Relaxed structures: CdAs2O6

In CdAs2O6, every Cd atom was replaced by Ca or Pb. Each began in the structure of CdAs2O6, and the atoms and the lattice relaxed within its symmetry.

CdAs2O6 (P-31m), relaxed in LDA (GPAW):
{"group": "P-31m", "cell": {"a": 4.844, "c": 4.782}, "sites": [["As", "2d", "1/3", "2/3", 0.5], ["Cd", "1a", 0, 0, 0], ["O", "6k", 0, 0.3744, 0.7148]]}

CaAs2O6 (P-31m), relaxed in LDA (GPAW):
{"group": "P-31m", "cell": {"a": 4.835, "c": 5.0}, "sites": [["As", "2d", "1/3", "2/3", 0.5], ["Ca", "1a", 0, 0, 0], ["O", "6k", 0, 0.3757, 0.707]]}

PbAs2O6 (P-31m), relaxed in LDA (GPAW):
{"group": "P-31m", "cell": {"a": 4.889, "c": 5.399}, "sites": [["As", "2d", "1/3", "2/3", 0.5], ["O", "6k", 0, 0.3838, 0.6931], ["Pb", "1a", 0, 0, 0]]}

PbAs2O6 (P-31m), held on the lattice of CdAs2O6, relaxed in PBEsol (VASP):
{"group": "P-31m", "cell": {"a": 4.88, "c": 4.889}, "sites": [["As", "2d", "1/3", "2/3", 0.5], ["O", "6k", 0, 0.3941, 0.7135], ["Pb", "1a", 0, 0, 0]]}

PbAs2O6 (P-31m), held on the lattice of CdAs2O6, relaxed in LDA (GPAW):
{"group": "P-31m", "cell": {"a": 4.844, "c": 4.782}, "sites": [["As", "2d", "1/3", "2/3", 0.5], ["O", "6k", 0, 0.3954, 0.7172], ["Pb", "1a", 0, 0, 0]]}
